Relaxed structures: Ba2TiSnO6

Biaxial strain was applied to Ba2TiSnO6 in the (010) plane. Positive strain is tensile. The atoms and the rest of the lattice relaxed, so that the only stress is the imposed one.

Ba2TiSnO6 (Pmm2), unstable to distortion according to a learned potential, relaxed in PBEsol (GPAW):
{"group": "Pmm2", "cell": {"a": 4.054, "b": 8.068, "c": 4.103}, "sites": [["Ba", "2h", 0.5, 0.2562, 0.4215], ["O", "1a", 0, 0, 0.4287], ["O", "1b", 0, 0.5, 0.4497], ["O", "1c", 0.5, 0, 0.9278], ["O", "1d", 0.5, 0.5, 0.9339], ["O", "2g", 0, 0.2585, 0.9351], ["Sn", "1a", 0, 0, 0.9278], ["Ti", "1b", 0, 0.5, 0.8991]]}

Ba2TiSnO6 (Pmm2), -0.5% biaxial strain in the (010) plane, relaxed in PBEsol (GPAW):
{"group": "Pmm2", "cell": {"a": 4.034, "b": 8.094, "c": 4.082}, "sites": [["Ba", "2h", 0.5, 0.2563, 0.4222], ["O", "1a", 0, 0, 0.4285], ["O", "1b", 0, 0.5, 0.4478], ["O", "1c", 0.5, 0, 0.9278], ["O", "1d", 0.5, 0.5, 0.9345], ["O", "2g", 0, 0.2586, 0.934], ["Sn", "1a", 0, 0, 0.9278], ["Ti", "1b", 0, 0.5, 0.9012]]}

Ba2TiSnO6 (Pmm2), +0.5% biaxial strain in the (010) plane, relaxed in PBEsol (GPAW):
{"group": "Pmm2", "cell": {"a": 4.075, "b": 8.042, "c": 4.123}, "sites": [["Ba", "2h", 0.5, 0.2561, 0.4207], ["O", "1a", 0, 0, 0.4288], ["O", "1b", 0, 0.5, 0.4516], ["O", "1c", 0.5, 0, 0.9277], ["O", "1d", 0.5, 0.5, 0.9333], ["O", "2g", 0, 0.2584, 0.9362], ["Sn", "1a", 0, 0, 0.9277], ["Ti", "1b", 0, 0.5, 0.8971]]}

Ba2TiSnO6 (Pmm2), +1% biaxial strain in the (010) plane, relaxed in PBEsol (GPAW):
{"group": "Pmm2", "cell": {"a": 4.095, "b": 8.017, "c": 4.144}, "sites": [["Ba", "2h", 0.5, 0.256, 0.4198], ["O", "1a", 0, 0, 0.4291], ["O", "1b", 0, 0.5, 0.4534], ["O", "1c", 0.5, 0, 0.9277], ["O", "1d", 0.5, 0.5, 0.9325], ["O", "2g", 0, 0.2584, 0.9374], ["Sn", "1a", 0, 0, 0.9277], ["Ti", "1b", 0, 0.5, 0.8952]]}

Ba2TiSnO6 (Pmm2), +1% biaxial strain in the (010) plane, other dimensions held, relaxed in PBEsol (GPAW):
{"group": "Pmm2", "cell": {"a": 4.095, "b": 8.068, "c": 4.144}, "sites": [["Ba", "2h", 0.5, 0.256, 0.4198], ["O", "1a", 0, 0, 0.4289], ["O", "1b", 0, 0.5, 0.454], ["O", "1c", 0.5, 0, 0.9278], ["O", "1d", 0.5, 0.5, 0.9333], ["O", "2g", 0, 0.2585, 0.9367], ["Sn", "1a", 0, 0, 0.9276], ["Ti", "1b", 0, 0.5, 0.8954]]}
